Relaxed structures: SiTe2

Hydrostatic pressure was applied to SiTe2. The atoms and the lattice relaxed at each pressure.

SiTe2 (I4/mcm), unstable to distortion according to a learned potential, relaxed in r2SCAN (VASP):
{"group": "I4/mcm", "cell": {"a": 6.626, "c": 7.319}, "sites": [["Si", "4a", 0, 0, 0.25], ["Te", "8h", 0.1515, 0.3485, 0]]}

SiTe2 (I4/mcm), unstable to distortion according to a learned potential, relaxed in BEEF-vdW (VASP):
{"group": "I4/mcm", "cell": {"a": 6.661, "c": 7.371}, "sites": [["Si", "4a", 0, 0, 0.25], ["Te", "8h", 0.1534, 0.3466, 0]]}

SiTe2 (I4/mcm), unstable to distortion according to a learned potential, relaxed in WC (GPAW):
{"group": "I4/mcm", "cell": {"a": 6.493, "c": 7.118}, "sites": [["Si", "4a", 0, 0, 0.25], ["Te", "8h", 0.1578, 0.3422, 0]]}

SiTe2 (I4/mcm), unstable to distortion according to a learned potential, relaxed in LDA (SIESTA):
{"group": "I4/mcm", "cell": {"a": 6.549, "c": 7.044}, "sites": [["Si", "4a", 0, 0, 0.25], ["Te", "8h", 0.1566, 0.3434, 0]]}

SiTe2 (I4/mcm), at 1.5 GPa, relaxed in r2SCAN (VASP):
{"group": "I4/mcm", "cell": {"a": 6.57, "c": 7.213}, "sites": [["Si", "4a", 0, 0, 0.25], ["Te", "8h", 0.1528, 0.3472, 0]]}

SiTe2 (I4/mcm), at 1.5 GPa, relaxed in PBEsol (Quantum ESPRESSO):
{"group": "I4/mcm", "cell": {"a": 6.454, "c": 6.987}, "sites": [["Si", "4a", 0, 0, 0.25], ["Te", "8h", 0.1589, 0.3411, 0]]}

SiTe2 (I4/mcm), at 1.5 GPa, relaxed in BEEF-vdW (VASP):
{"group": "I4/mcm", "cell": {"a": 6.602, "c": 7.227}, "sites": [["Si", "4a", 0, 0, 0.25], ["Te", "8h", 0.1546, 0.3454, 0]]}

SiTe2 (I4/mcm), at 1.5 GPa, relaxed in WC (GPAW):
{"group": "I4/mcm", "cell": {"a": 6.455, "c": 6.995}, "sites": [["Si", "4a", 0, 0, 0.25], ["Te", "8h", 0.1586, 0.3414, 0]]}

SiTe2 (I4/mcm), at 1.5 GPa, relaxed in HSE06 (VASP):
{"group": "I4/mcm", "cell": {"a": 6.525, "c": 7.082}, "sites": [["Si", "4a", 0, 0, 0.25], ["Te", "8h", 0.1518, 0.3482, 0]]}

SiTe2 (I4/mcm), at 1.5 GPa, relaxed in LDA (SIESTA):
{"group": "I4/mcm", "cell": {"a": 6.516, "c": 6.932}, "sites": [["Si", "4a", 0, 0, 0.25], ["Te", "8h", 0.1571, 0.3429, 0]]}

SiTe2 (I4/mcm), at 3 GPa, relaxed in r2SCAN (VASP):
{"group": "I4/mcm", "cell": {"a": 6.523, "c": 7.114}, "sites": [["Si", "4a", 0, 0, 0.25], ["Te", "8h", 0.1538, 0.3462, 0]]}

SiTe2 (I4/mcm), at 3 GPa, relaxed in PBEsol (Quantum ESPRESSO):
{"group": "I4/mcm", "cell": {"a": 6.421, "c": 6.873}, "sites": [["Si", "4a", 0, 0, 0.25], ["Te", "8h", 0.1598, 0.3402, 0]]}

SiTe2 (I4/mcm), at 3 GPa, relaxed in BEEF-vdW (VASP):
{"group": "I4/mcm", "cell": {"a": 6.549, "c": 7.104}, "sites": [["Si", "4a", 0, 0, 0.25], ["Te", "8h", 0.156, 0.344, 0]]}

SiTe2 (I4/mcm), at 3 GPa, relaxed in WC (GPAW):
{"group": "I4/mcm", "cell": {"a": 6.421, "c": 6.889}, "sites": [["Si", "4a", 0, 0, 0.25], ["Te", "8h", 0.1596, 0.3404, 0]]}

SiTe2 (I4/mcm), at 3 GPa, relaxed in HSE06 (VASP):
{"group": "I4/mcm", "cell": {"a": 6.49, "c": 6.954}, "sites": [["Si", "4a", 0, 0, 0.25], ["Te", "8h", 0.1526, 0.3474, 0]]}

SiTe2 (I4/mcm), at 3 GPa, relaxed in LDA (SIESTA):
{"group": "I4/mcm", "cell": {"a": 6.484, "c": 6.836}, "sites": [["Si", "4a", 0, 0, 0.25], ["Te", "8h", 0.1576, 0.3424, 0]]}

SiTe2 (I4/mcm), at 4.5 GPa, relaxed in r2SCAN (VASP):
{"group": "I4/mcm", "cell": {"a": 6.481, "c": 7.024}, "sites": [["Si", "4a", 0, 0, 0.25], ["Te", "8h", 0.1548, 0.3452, 0]]}

SiTe2 (I4/mcm), at 4.5 GPa, relaxed in PBEsol (Quantum ESPRESSO):
{"group": "I4/mcm", "cell": {"a": 6.391, "c": 6.773}, "sites": [["Si", "4a", 0, 0, 0.25], ["Te", "8h", 0.1605, 0.3395, 0]]}

SiTe2 (I4/mcm), at 4.5 GPa, relaxed in BEEF-vdW (VASP):
{"group": "I4/mcm", "cell": {"a": 6.505, "c": 6.994}, "sites": [["Si", "4a", 0, 0, 0.25], ["Te", "8h", 0.157, 0.343, 0]]}

SiTe2 (I4/mcm), at 4.5 GPa, relaxed in WC (GPAW):
{"group": "I4/mcm", "cell": {"a": 6.389, "c": 6.794}, "sites": [["Si", "4a", 0, 0, 0.25], ["Te", "8h", 0.1603, 0.3397, 0]]}

SiTe2 (I4/mcm), at 4.5 GPa, relaxed in HSE06 (VASP):
{"group": "I4/mcm", "cell": {"a": 6.449, "c": 6.867}, "sites": [["Si", "4a", 0, 0, 0.25], ["Te", "8h", 0.1536, 0.3464, 0]]}

SiTe2 (I4/mcm), at 4.5 GPa, relaxed in LDA (SIESTA):
{"group": "I4/mcm", "cell": {"a": 6.456, "c": 6.748}, "sites": [["Si", "4a", 0, 0, 0.25], ["Te", "8h", 0.1581, 0.3419, 0]]}
